Monoclinic YSc2Cu3O6 from first principles

This crystal was modelled from ScCuO2 (R-3m) by replacing 33.3% of the Sc by Y in an ordered pattern.

Method
Our DFT code relaxed the cell in HSE06, with our DFT code's soft PAW datasets, plane waves to 420 eV, Gaussian smearing of 0.02 eV. A copy was also relaxed with r2SCAN (our DFT code) and the machine-learned potential MACE-MPA-0.

Computing times, on virtual CPUs of a shared AMD EPYC server
Method | k-points | One run
HSE06 (our DFT code) | 5×5×4 | 88 s on 2 CPUs
r2SCAN (our DFT code) | 5×5×4 | 58 s on 1 CPU
revTPSS (VASP) | 5×5×4 | not given
HLE17 (VASP) | 5×5×4 | not given
DD-r2SCANH (our DFT code) | 3×3×3 | 85 s on 1 CPU
G0W0@r2SCAN (VASP) | 3×3×2 | not given
evGW@r2SCAN (VASP) | 3×3×2 | not given
MACE-MPA-0 | n/a | under 1 s on 1 CPU
One run is the wall time to compute the 12-atom cell from scratch, at fixed geometry with those k-points, plus any analysis of its bands, orbitals and charges, which differs between methods. One run of DD-r2SCANH (our DFT code) leaves out the run for its permittivity.

Properties
Property | HSE06 | r2SCAN | MACE-MPA-0
Band gap (eV) | 3.67 | 2.59 | n/a
Formation energy (eV/atom) | −2.535 | −2.589 | −2.490
Volume per atom (Å³) | 13.60 | 13.54 | 14.00
Bulk modulus (GPa) | n/a | n/a | 124
Shear modulus (GPa) | n/a | n/a | 39
Debye temperature from elasticity (K) | n/a | n/a | 403

evGW@r2SCAN tends to overestimate gaps. The self-consistent evGW@r2SCAN in the program VASP gives a band gap of 4.24 eV.

Stability
At 0 K, HSE06 finds no imaginary vibration at the zone centre. Its HSE06 energy of mixing from ScCuO2 and YCuO2 in the R-3m structure is +12 meV/atom.

Structure
The crystal is monoclinic (C2/m). Its primitive cell in POSCAR format:
YSc2Cu3O6
1.0
-0.0005 -5.7552 0.0005
-4.9835 2.8772 -0.0009
1.6604 -0.9587 -5.6875
O Y Sc Cu
6 1 2 3
Direct
0 0.91 0.679
0.3508 0.5599 0.6788
0.6492 0.2092 0.6788
0.3508 0.7908 0.3212
0.6492 0.4401 0.3212
0 0.09 0.321
0 0.5 0.5
0.3332 0.1666 0.5
0.6668 0.8334 0.5
0 0 0
0.3528 0.6764 0
0.6472 0.3236 0